Relaxed structures: CaScAuTe3

Films of CaScAuTe3 were cut with (001), (010), (100) or (110) faces. Each has the bulk's composition, and bare surfaces. Indices refer to the conventional cell of the ordered crystal (P21/m). The in-plane lattice was held at the bulk's, and all atoms relaxed.

The (001) surface of CaScAuTe3 (P21/m), 9.6 Å film, relaxed in PBEsol:
12
Lattice="7.9734 0 0 0 4.1153 0 0 0 20.0269" pbc="T T F"
Te 6.831 1.029 6.401
Te 2.958 1.029 6.47
Sc 4.853 3.087 7.081
Ca 0.922 3.087 7.746
Au 6.392 1.029 9.089
Te 4.541 3.087 9.844
Te 1.151 1.029 10.183
Au 7.273 3.087 10.938
Ca 4.77 1.029 12.281
Sc 0.839 1.029 12.946
Te 2.734 3.087 13.557
Te 6.834 3.087 13.626

The (010) surface of CaScAuTe3 (P21/m), 10.3 Å film, relaxed in PBEsol:
30
Lattice="9.878 -0.0032 0 -1.8442 7.7572 0 0 0 21.2292" pbc="T T F"
Te 5.781 1.173 5.643
Te 0.514 3.376 6.253
Te -0.387 7.288 6.414
Ca 5.409 6.458 6.704
Sc 7.934 2.436 6.921
Au 2.195 7.293 6.946
Sc 0.299 5.379 8.345
Ca 1.965 1.751 8.479
Te 7.278 4.612 8.474
Te 3.239 5.266 8.467
Au 5.743 0.912 8.703
Te 8.497 0.519 8.806
Te 4.522 2.408 10.615
Sc 7.451 2.59 10.615
Te 0.366 3.435 10.615
Ca 5.453 5.972 10.615
Au 2.46 6.891 10.615
Te -0.243 7.201 10.615
Te 8.497 0.519 12.423
Au 5.743 0.912 12.526
Ca 1.965 1.751 12.75
Te 7.278 4.612 12.755
Te 3.239 5.266 12.762
Sc 0.299 5.379 12.884
Sc 7.934 2.436 14.308
Au 2.195 7.293 14.283
Ca 5.409 6.458 14.525
Te -0.387 7.288 14.815
Te 0.514 3.376 14.976
Te 5.781 1.173 15.587

The (100) surface of CaScAuTe3 (P21/m), 7.8 Å film, relaxed in PBEsol:
12
Lattice="4.1153 0 0 0 9.878 0 0 0 19.4656" pbc="T T F"
Te 3.087 8.603 5.969
Te 3.087 3.349 7.134
Ca 1.029 7.171 7.637
Sc 3.087 0.67 7.851
Au 1.029 2.935 8.834
Te 1.029 9.78 9.592
Te 3.087 6.292 9.873
Au 3.087 3.26 10.632
Sc 1.029 5.525 11.615
Ca 3.087 8.902 11.828
Te 1.029 2.845 12.331
Te 1.029 7.47 13.497

The (110) surface of CaScAuTe3 (P21/m), 10.9 Å film, relaxed in PBEsol:
36
Lattice="9.878 -0.0028 0 -1.8442 8.7812 0 0 0 23.6256" pbc="T T F"
Te 8.353 1.307 6.777
Ca 2.497 1.963 6.929
Te 2.311 8.091 6.891
Au 5.761 1.486 7.287
Te 0.658 4.461 7.482
Sc 7.693 3.682 8.032
Te 4.727 3.868 8.014
Te 7.391 6.49 8.688
Sc 0.305 7.012 8.651
Au 4.157 0.546 9.433
Te 1.385 0.921 9.526
Ca 7.498 0.128 9.556
Ca 2.335 3.851 10.149
Au 5.581 3.001 10.533
Te 8.358 2.967 10.649
Te 0.651 6.209 11.306
Sc 7.559 5.602 11.48
Te 4.662 5.439 11.737
Te 5.214 0.341 11.889
Sc 2.318 0.178 12.145
Te 7.381 8.352 12.319
Te 1.519 2.813 12.976
Au 4.295 2.779 13.093
Ca 7.542 1.929 13.476
Te 8.491 4.859 14.1
Ca 2.379 5.652 14.069
Au 5.719 5.234 14.192
Te 0.641 8.072 14.938
Sc 7.727 7.549 14.974
Te 5.149 1.912 15.612
Sc 2.183 2.098 15.594
Te 9.218 1.319 16.144
Au 4.115 4.294 16.339
Ca 7.379 3.817 16.696
Te 5.721 6.471 16.735
Te 1.523 4.473 16.849
